Relaxed structures: Ga2Al2N3As

In Ga2Al2N3As, a fraction x of the Ga atoms was replaced by In. Every composition used one cell of 8 atoms with 2 of these sites, and the atoms and the lattice relaxed.

Ga2Al2N3As (Pm), relaxed in r2SCAN (our DFT code):
{"group": "Pm", "cell": {"a": 5.447, "b": 3.34, "c": 5.824, "beta": 90.53}, "sites": [["Al", "1a", 0.0702, 0, 0.3322], ["Al", "1b", 0.9825, 0.5, 0.834], ["As", "1a", 0.6346, 0, 0.3408], ["Ga", "1a", 0.4751, 0, 0.7052], ["Ga", "1b", 0.471, 0.5, 0.1242], ["N", "1a", 0.1089, 0, 0.6814], ["N", "1b", 0.1147, 0.5, 0.1526], ["N", "1b", 0.6231, 0.5, 0.8295]]}

Ga2Al2N3As (Pm), relaxed in OFR2 (VASP):
{"group": "Pm", "cell": {"a": 5.449, "b": 3.337, "c": 5.826, "beta": 90.54}, "sites": [["Al", "1a", 0.0709, 0, 0.3324], ["Al", "1b", 0.9823, 0.5, 0.8336], ["As", "1a", 0.6352, 0, 0.3416], ["Ga", "1a", 0.4745, 0, 0.7057], ["Ga", "1b", 0.4713, 0.5, 0.1242], ["N", "1a", 0.1084, 0, 0.6811], ["N", "1b", 0.1144, 0.5, 0.1522], ["N", "1b", 0.6231, 0.5, 0.8291]]}

Ga2Al2N3As (Pm), relaxed in HSE06 (our DFT code):
{"group": "Pm", "cell": {"a": 5.443, "b": 3.338, "c": 5.829, "beta": 90.57}, "sites": [["Al", "1a", 0.0706, 0, 0.3322], ["Al", "1b", 0.9819, 0.5, 0.834], ["As", "1a", 0.635, 0, 0.341], ["Ga", "1a", 0.4751, 0, 0.7054], ["Ga", "1b", 0.4708, 0.5, 0.1237], ["N", "1a", 0.1091, 0, 0.6815], ["N", "1b", 0.1148, 0.5, 0.1526], ["N", "1b", 0.6226, 0.5, 0.8295]]}

Ga2Al2N3As (Pm), relaxed in LDA (CP2K):
{"group": "Pm", "cell": {"a": 5.421, "b": 3.312, "c": 5.789, "beta": 90.62}, "sites": [["Al", "1a", 0.0717, 0, 0.3325], ["Al", "1b", 0.9817, 0.5, 0.8338], ["As", "1a", 0.6362, 0, 0.3417], ["Ga", "1a", 0.474, 0, 0.7053], ["Ga", "1b", 0.4708, 0.5, 0.124], ["N", "1a", 0.1081, 0, 0.6811], ["N", "1b", 0.1139, 0.5, 0.1527], ["N", "1b", 0.6235, 0.5, 0.8289]]}

InGaAl2N3As (Pm), relaxed in r2SCAN (our DFT code):
{"group": "Pm", "cell": {"a": 5.639, "b": 3.341, "c": 6.077, "beta": 92.41}, "sites": [["Al", "1a", 0.0585, 0, 0.3305], ["Al", "1b", 0.9844, 0.5, 0.8298], ["As", "1a", 0.6457, 0, 0.3679], ["Ga", "1a", 0.4748, 0, 0.7034], ["In", "1b", 0.4698, 0.5, 0.1166], ["N", "1a", 0.1177, 0, 0.684], ["N", "1b", 0.0918, 0.5, 0.1545], ["N", "1b", 0.6372, 0.5, 0.8134]]}

InGaAl2N3As (Pm), relaxed in OFR2 (VASP):
{"group": "Pm", "cell": {"a": 5.651, "b": 3.324, "c": 6.082, "beta": 92.4}, "sites": [["Al", "1a", 0.0606, 0, 0.3321], ["Al", "1b", 0.9845, 0.5, 0.8297], ["As", "1a", 0.6472, 0, 0.3692], ["Ga", "1a", 0.4731, 0, 0.7038], ["In", "1b", 0.4691, 0.5, 0.1158], ["N", "1a", 0.1168, 0, 0.6827], ["N", "1b", 0.0915, 0.5, 0.1542], ["N", "1b", 0.6373, 0.5, 0.8126]]}

InGaAl2N3As (Pm), relaxed in HSE06 (our DFT code):
{"group": "Pm", "cell": {"a": 5.61, "b": 3.35, "c": 6.072, "beta": 92.46}, "sites": [["Al", "1a", 0.06, 0, 0.3292], ["Al", "1b", 0.9834, 0.5, 0.8293], ["As", "1a", 0.6459, 0, 0.3678], ["Ga", "1a", 0.4744, 0, 0.7035], ["In", "1b", 0.4715, 0.5, 0.1183], ["N", "1a", 0.1173, 0, 0.6842], ["N", "1b", 0.0927, 0.5, 0.1536], ["N", "1b", 0.6347, 0.5, 0.8141]]}

InGaAl2N3As (Pm), relaxed in LDA (CP2K):
{"group": "Pm", "cell": {"a": 5.627, "b": 3.285, "c": 6.048, "beta": 92.52}, "sites": [["Al", "1a", 0.0618, 0, 0.3318], ["Al", "1b", 0.9842, 0.5, 0.8287], ["As", "1a", 0.6485, 0, 0.3709], ["Ga", "1a", 0.472, 0, 0.7047], ["In", "1b", 0.468, 0.5, 0.115], ["N", "1a", 0.1164, 0, 0.6818], ["N", "1b", 0.0909, 0.5, 0.1545], ["N", "1b", 0.6382, 0.5, 0.8126]]}

In2Al2N3As (Pm), relaxed in r2SCAN (our DFT code):
{"group": "Pm", "cell": {"a": 5.892, "b": 3.441, "c": 6.094, "beta": 90.85}, "sites": [["Al", "1a", 0.0545, 0, 0.3334], ["Al", "1b", 0.9796, 0.5, 0.8328], ["As", "1a", 0.6553, 0, 0.3432], ["In", "1a", 0.4753, 0, 0.7018], ["In", "1b", 0.4635, 0.5, 0.122], ["N", "1a", 0.0958, 0, 0.6779], ["N", "1b", 0.0997, 0.5, 0.1595], ["N", "1b", 0.6564, 0.5, 0.8293]]}

In2Al2N3As (Pm), relaxed in PBEsol (our DFT code):
{"group": "Pm", "cell": {"a": 5.898, "b": 3.403, "c": 6.105, "beta": 90.98}, "sites": [["Al", "1a", 0.0591, 0, 0.3337], ["Al", "1b", 0.9799, 0.5, 0.8319], ["As", "1a", 0.6572, 0, 0.3464], ["In", "1a", 0.4719, 0, 0.7022], ["In", "1b", 0.4623, 0.5, 0.1199], ["N", "1a", 0.0944, 0, 0.6771], ["N", "1b", 0.099, 0.5, 0.1591], ["N", "1b", 0.6561, 0.5, 0.8295]]}

In2Al2N3As (Pm), relaxed in OFR2 (VASP):
{"group": "Pm", "cell": {"a": 5.896, "b": 3.424, "c": 6.104, "beta": 90.87}, "sites": [["Al", "1a", 0.0566, 0, 0.3332], ["Al", "1b", 0.9801, 0.5, 0.8327], ["As", "1a", 0.6565, 0, 0.3451], ["In", "1a", 0.4733, 0, 0.7018], ["In", "1b", 0.4635, 0.5, 0.1214], ["N", "1a", 0.0948, 0, 0.6777], ["N", "1b", 0.0993, 0.5, 0.1588], ["N", "1b", 0.656, 0.5, 0.8293]]}

In2Al2N3As (Pm), relaxed in HSE06 (our DFT code):
{"group": "Pm", "cell": {"a": 5.851, "b": 3.457, "c": 6.086, "beta": 90.89}, "sites": [["Al", "1a", 0.0561, 0, 0.3327], ["Al", "1b", 0.9786, 0.5, 0.8332], ["As", "1a", 0.6548, 0, 0.3426], ["In", "1a", 0.4761, 0, 0.7014], ["In", "1b", 0.4648, 0.5, 0.1238], ["N", "1a", 0.0967, 0, 0.6785], ["N", "1b", 0.1, 0.5, 0.1587], ["N", "1b", 0.6529, 0.5, 0.8291]]}

In2Al2N3As (Pm), relaxed in LDA (CP2K):
{"group": "Pm", "cell": {"a": 5.874, "b": 3.381, "c": 6.068, "beta": 90.97}, "sites": [["Al", "1a", 0.0577, 0, 0.3334], ["Al", "1b", 0.9801, 0.5, 0.8316], ["As", "1a", 0.6574, 0, 0.3468], ["In", "1a", 0.4716, 0, 0.7024], ["In", "1b", 0.4624, 0.5, 0.1202], ["N", "1a", 0.0943, 0, 0.6765], ["N", "1b", 0.0991, 0.5, 0.1594], ["N", "1b", 0.6574, 0.5, 0.8296]]}
